Relaxed structures: CuInSe2

In CuInSe2, every Cu atom was replaced by Li or Ag. Each began in the structure of CuInSe2, and the atoms and the lattice relaxed within its symmetry.

LiInSe2 (I-42d), relaxed in r2SCAN:
{"group": "I-42d", "cell": {"a": 5.992, "c": 11.733}, "sites": [["In", "4b", 0, 0, 0.5], ["Li", "4a", 0, 0, 0], ["Se", "8d", 0.2436, 0.75, 0.125]]}
